Relaxed structures: ScInN2

In ScInN2, every In atom was replaced by Al, Ga or Y. Each began in the structure of ScInN2, and the atoms and the lattice relaxed within its symmetry.

ScInN2 (Pmmn), relaxed in r2SCAN:
{"group": "Pmmn", "origin": 2, "cell": {"a": 3.253, "b": 4.587, "c": 6.435}, "sites": [["In", "2a", 0.25, 0.25, 0.3702], ["N", "2b", 0.25, 0.75, 0.372], ["N", "2b", 0.25, 0.75, 0.8899], ["Sc", "2a", 0.25, 0.25, 0.8755]]}

ScAlN2 (Pmmn), relaxed in r2SCAN:
{"group": "Pmmn", "origin": 2, "cell": {"a": 3.005, "b": 4.375, "c": 6.01}, "sites": [["Al", "2a", 0.25, 0.25, 0.3784], ["N", "2b", 0.25, 0.75, 0.3954], ["N", "2b", 0.25, 0.75, 0.8597], ["Sc", "2a", 0.25, 0.25, 0.8653]]}

ScGaN2 (Pmmn), relaxed in r2SCAN:
{"group": "Pmmn", "origin": 2, "cell": {"a": 3.083, "b": 4.452, "c": 6.067}, "sites": [["Ga", "2a", 0.25, 0.25, 0.3744], ["N", "2b", 0.25, 0.75, 0.3923], ["N", "2b", 0.25, 0.75, 0.8716], ["Sc", "2a", 0.25, 0.25, 0.8646]]}

ScYN2 (Pmmn), relaxed in r2SCAN:
{"group": "Pmmn", "origin": 2, "cell": {"a": 3.313, "b": 4.732, "c": 6.655}, "sites": [["N", "2b", 0.25, 0.75, 0.3621], ["N", "2b", 0.25, 0.75, 0.8883], ["Sc", "2a", 0.25, 0.25, 0.8805], ["Y", "2a", 0.25, 0.25, 0.3686]]}

ScYN2 (Pmmn), relaxed in PBEsol:
{"group": "Pmmn", "origin": 2, "cell": {"a": 3.288, "b": 4.695, "c": 6.604}, "sites": [["N", "2b", 0.25, 0.75, 0.3619], ["N", "2b", 0.25, 0.75, 0.8881], ["Sc", "2a", 0.25, 0.25, 0.8802], ["Y", "2a", 0.25, 0.25, 0.3686]]}

ScYN2 (Pmmn), held on the lattice of ScInN2, relaxed in r2SCAN:
{"group": "Pmmn", "origin": 2, "cell": {"a": 3.253, "b": 4.587, "c": 6.435}, "sites": [["N", "2b", 0.25, 0.75, 0.3613], ["N", "2b", 0.25, 0.75, 0.8882], ["Sc", "2a", 0.25, 0.25, 0.8802], ["Y", "2a", 0.25, 0.25, 0.3692]]}

ScYN2 (Pmmn), held on the lattice of ScInN2, relaxed in PBEsol:
{"group": "Pmmn", "origin": 2, "cell": {"a": 3.242, "b": 4.568, "c": 6.402}, "sites": [["N", "2b", 0.25, 0.75, 0.3608], ["N", "2b", 0.25, 0.75, 0.8879], ["Sc", "2a", 0.25, 0.25, 0.8798], ["Y", "2a", 0.25, 0.25, 0.3691]]}
